Relaxed structures: FeCo4Ni3B4

In FeCo4Ni3B4, one Ni atom in 9 (next to 4 B, 6 Co, 1 Fe and 4 Ni) was replaced by Cu or Ga. All runs used one cell of 36 atoms, in which the atoms and the lattice relaxed.

FeCo4Ni3B4 (Amm2), spin-polarized, relaxed in PBEsol (doubtful):
{"group": "Amm2", "cell": {"a": 7.049, "b": 4.153, "c": 6.935}, "sites": [["B", "8f", 0.2534, 0.2411, 0.9998], ["Co", "2a", 0, 0, 0.9185], ["Co", "2b", 0.5, 0, 0.0815], ["Co", "4c", 0.1617, 0, 0.2543], ["Fe", "2a", 0, 0, 0.5849], ["Ni", "2b", 0.5, 0, 0.4153], ["Ni", "4c", 0.3326, 0, 0.746]]}

Cu substituting for Ni (next to 4 B, 6 Co, 1 Fe and 4 Ni) in FeCo4Ni3B4 (Amm2), 1 in 9, spin-polarized, relaxed in PBEsol (doubtful):
36
Lattice="0.0026 0 -6.9462 -7.0474 0 0.0026 -0.0013 6.237 3.4731" pbc="T T T"
Co -3.535 0 -6.382
Co -5.899 0 -5.172
Co -1.135 0 -5.18
Ni -4.699 2.09 -5.232
Ni -2.341 2.077 -5.236
Ni -3.532 0 -4.055
Ni -3.519 4.158 -4.059
Co -0.007 2.081 -4.041
B -5.274 1.119 -3.498
B -1.782 1.074 -3.473
B -5.266 3.093 -3.473
B -1.783 3.083 -3.473
B -1.784 5.234 -3.472
B -5.272 5.198 -3.442
Fe -7.029 0 -2.886
Co -3.52 2.081 -2.91
Fe -0.007 4.159 -2.887
Cu -4.666 0 -1.758
Ni -2.315 0 -1.761
Ni -4.7 4.147 -1.759
Ni -2.342 4.16 -1.763
Co -5.912 2.071 -1.711
Co -1.142 2.081 -1.707
Co -7.032 0 -0.563
Ni -3.52 2.079 -0.586
Co -0.008 4.156 -0.568
B -5.273 1.039 0.031
B -1.786 1.003 0.001
B -5.267 3.144 0.001
B -1.785 3.155 0
B -5.275 5.118 -0.025
B -1.783 5.163 0
Fe -0.009 2.078 0.586
Co -3.521 4.156 0.563
Co -5.913 4.166 1.762
Co -1.143 4.156 1.766

Cu substituting for Ni (next to 4 B, 6 Co, 1 Fe and 4 Ni) in FeCo4Ni3B4 (Amm2), 1 in 9, spin-polarized, relaxed in r2SCAN (doubtful):
36
Lattice="0.0051 0 -7.0409 -7.1354 0 0.0052 -0.0026 6.2294 3.5204" pbc="T T T"
Co -3.574 0 -6.463
Ni -4.747 2.083 -5.307
Ni -2.369 2.075 -5.307
Co -5.975 0 -5.227
Co -1.15 0 -5.245
Ni -3.574 0 -4.118
Co -0.007 2.082 -4.073
Ni -3.561 4.154 -4.122
B -5.313 1.123 -3.556
B -1.83 1.068 -3.529
B -5.302 3.093 -3.529
B -1.833 3.08 -3.528
B -5.306 5.196 -3.496
B -1.833 5.226 -3.528
Fe -7.121 0 -2.913
Co -3.563 2.076 -2.943
Fe -0.004 4.153 -2.916
Cu -4.73 0 -1.787
Ni -2.354 0 -1.785
Ni -4.749 4.147 -1.787
Ni -2.371 4.155 -1.786
Co -5.982 2.086 -1.728
Co -1.155 2.076 -1.722
Ni -3.564 2.076 -0.601
Co -0.009 4.147 -0.552
Co -7.125 0 -0.543
B -5.309 1.033 0.025
B -1.836 1.004 -0.008
B -5.304 3.137 -0.008
B -1.836 3.149 -0.007
B -5.316 5.107 -0.036
B -1.832 5.162 -0.008
Fe -0.007 2.076 0.604
Co -3.566 4.154 0.577
Co -5.984 4.144 1.792
Co -1.157 4.153 1.798

Ga substituting for Ni (next to 4 B, 6 Co, 1 Fe and 4 Ni) in FeCo4Ni3B4 (Amm2), 1 in 9, spin-polarized, relaxed in PBEsol (doubtful):
36
Lattice="0.004 0 -6.9806 -7.0305 0 0.004 -0.002 6.26 3.4903" pbc="T T T"
Co -3.551 0 -6.434
Ni -2.327 2.087 -5.26
Co -5.872 0 -5.201
Co -1.132 0 -5.206
Ni -4.677 2.135 -5.246
Ni -3.53 0 -4.081
Co -0.018 2.098 -4.071
Ni -3.499 4.165 -4.067
B -5.29 1.192 -3.576
B -1.767 1.079 -3.498
B -5.271 3.12 -3.484
B -1.775 3.086 -3.485
B -1.772 5.256 -3.479
B -5.291 5.125 -3.392
Fe -6.994 0 -2.912
Co -3.511 2.079 -2.929
Fe -0.025 4.167 -2.906
Ga -4.59 0 -1.756
Ni -2.3 0 -1.77
Ni -4.679 4.125 -1.756
Ni -2.329 4.173 -1.77
Co -5.877 2.021 -1.728
Co -1.138 2.081 -1.711
Co -6.998 0 -0.555
Ni -3.501 2.095 -0.577
Co -0.02 4.162 -0.581
B -5.292 5.068 -0.086
B -1.774 1.004 0.011
B -5.273 3.14 0.006
B -1.777 3.174 0.005
B -1.769 5.181 -0.008
B -5.293 1.135 0.098
Fe -0.027 2.093 0.585
Co -3.513 4.181 0.561
Co -5.879 4.239 1.762
Co -1.14 4.179 1.779

Ga substituting for Ni (next to 4 B, 6 Co, 1 Fe and 4 Ni) in FeCo4Ni3B4 (Amm2), 1 in 9, spin-polarized, relaxed in r2SCAN (doubtful):
36
Lattice="0.0033 0 -7.0687 -7.12 0 0.0033 -0.0017 6.2558 3.5344" pbc="T T T"
Co -3.611 0 -6.517
Co -1.149 0 -5.27
Ni -4.729 2.125 -5.328
Ni -2.362 2.082 -5.34
Co -5.949 0 -5.231
Ni -3.588 0 -4.146
Co -0.02 2.103 -4.092
Ni -3.536 4.167 -4.125
B -1.833 1.08 -3.551
B -5.32 1.223 -3.621
B -5.287 3.123 -3.544
B -1.841 3.064 -3.539
B -5.318 5.121 -3.455
B -1.831 5.266 -3.537
Fe -7.09 0 -2.938
Co -3.552 2.064 -2.95
Fe -0.031 4.168 -2.927
Ga -4.646 0 -1.791
Ni -2.338 0 -1.801
Ni -4.731 4.131 -1.794
Ni -2.364 4.174 -1.806
Co -5.949 2.038 -1.747
Co -1.152 2.088 -1.716
Ni -3.537 2.089 -0.591
Co -0.021 4.153 -0.558
Co -7.089 0 -0.541
B -5.322 5.033 -0.087
B -1.832 0.99 -0.003
B -5.289 3.133 -0.009
B -1.842 3.192 -0.005
B -1.835 5.176 -0.017
B -5.319 1.135 0.079
Fe -0.032 2.088 0.607
Co -3.554 4.192 0.585
Co -5.951 4.218 1.787
Co -1.153 4.168 1.819
